Relaxed structures: YMnSi

In YMnSi, every Mn atom was replaced by Cr, Fe or Co. Each began in the structure of YMnSi, and the atoms and the lattice relaxed within its symmetry.

YMnSi (P4/nmm), spin-polarized, relaxed in r2SCAN (our DFT code):
{"group": "P4/nmm", "origin": 2, "cell": {"a": 3.904, "c": 7.292}, "sites": [["Mn", "2a", 0.25, 0.75, 0], ["Si", "2c", 0.25, 0.25, 0.2033], ["Y", "2c", 0.25, 0.25, 0.6655]]}

YMnSi (P4/nmm), spin-polarized, relaxed in optB88-vdW (VASP):
{"group": "P4/nmm", "origin": 2, "cell": {"a": 3.929, "c": 7.069}, "sites": [["Mn", "2a", 0.25, 0.75, 0], ["Si", "2c", 0.25, 0.25, 0.2033], ["Y", "2c", 0.25, 0.25, 0.6694]]}

YMnSi (P4/nmm), spin-polarized, relaxed in mBEEF (VASP):
{"group": "P4/nmm", "origin": 2, "cell": {"a": 3.896, "c": 7.263}, "sites": [["Mn", "2a", 0.25, 0.75, 0], ["Si", "2c", 0.25, 0.25, 0.2021], ["Y", "2c", 0.25, 0.25, 0.6675]]}

YMnSi (P4/nmm), spin-polarized, relaxed in HSE06 (our DFT code) (doubtful):
{"group": "P4/nmm", "origin": 2, "cell": {"a": 4.078, "c": 7.311}, "sites": [["Mn", "2a", 0.25, 0.75, 0], ["Si", "2c", 0.25, 0.25, 0.2356], ["Y", "2c", 0.25, 0.25, 0.6566]]}

YCrSi (P4/nmm), not the ground state, unstable to distortion according to a learned potential, relaxed in PBEsol (our DFT code) (doubtful):
{"group": "P4/nmm", "origin": 2, "cell": {"a": 3.756, "c": 7.446}, "sites": [["Cr", "2a", 0.25, 0.75, 0], ["Si", "2c", 0.25, 0.25, 0.2096], ["Y", "2c", 0.25, 0.25, 0.653]]}

YCrSi (P4/nmm), not the ground state, unstable to distortion according to a learned potential, relaxed in optB88-vdW (VASP) (doubtful):
{"group": "P4/nmm", "origin": 2, "cell": {"a": 3.798, "c": 7.48}, "sites": [["Cr", "2a", 0.25, 0.75, 0], ["Si", "2c", 0.25, 0.25, 0.2113], ["Y", "2c", 0.25, 0.25, 0.6525]]}

YCrSi (P4/nmm), not the ground state, unstable to distortion according to a learned potential, relaxed in mBEEF (VASP) (doubtful):
{"group": "P4/nmm", "origin": 2, "cell": {"a": 3.782, "c": 7.511}, "sites": [["Cr", "2a", 0.25, 0.75, 0], ["Si", "2c", 0.25, 0.25, 0.2065], ["Y", "2c", 0.25, 0.25, 0.6563]]}

YCrSi (P4/nmm), not the ground state, unstable to distortion according to a learned potential, relaxed in HSE06 (our DFT code) (doubtful):
{"group": "P4/nmm", "origin": 2, "cell": {"a": 3.763, "c": 7.528}, "sites": [["Cr", "2a", 0.25, 0.75, 0], ["Si", "2c", 0.25, 0.25, 0.2068], ["Y", "2c", 0.25, 0.25, 0.6541]]}

YFeSi (P4/nmm), relaxed in optB88-vdW (VASP):
{"group": "P4/nmm", "origin": 2, "cell": {"a": 4.049, "c": 6.434}, "sites": [["Fe", "2a", 0.25, 0.75, 0], ["Si", "2c", 0.25, 0.25, 0.1814], ["Y", "2c", 0.25, 0.25, 0.6843]]}

YFeSi (P4/nmm), relaxed in mBEEF (VASP):
{"group": "P4/nmm", "origin": 2, "cell": {"a": 4.034, "c": 6.437}, "sites": [["Fe", "2a", 0.25, 0.75, 0], ["Si", "2c", 0.25, 0.25, 0.175], ["Y", "2c", 0.25, 0.25, 0.6888]]}

YCoSi (P4/nmm), spin-polarized, relaxed in optB88-vdW (VASP):
{"group": "P4/nmm", "origin": 2, "cell": {"a": 3.975, "c": 6.584}, "sites": [["Co", "2a", 0.25, 0.75, 0], ["Si", "2c", 0.25, 0.25, 0.1902], ["Y", "2c", 0.25, 0.25, 0.6802]]}

YCoSi (P4/nmm), spin-polarized, relaxed in mBEEF (VASP):
{"group": "P4/nmm", "origin": 2, "cell": {"a": 3.855, "c": 7.028}, "sites": [["Co", "2a", 0.25, 0.75, 0], ["Si", "2c", 0.25, 0.25, 0.1787], ["Y", "2c", 0.25, 0.25, 0.687]]}
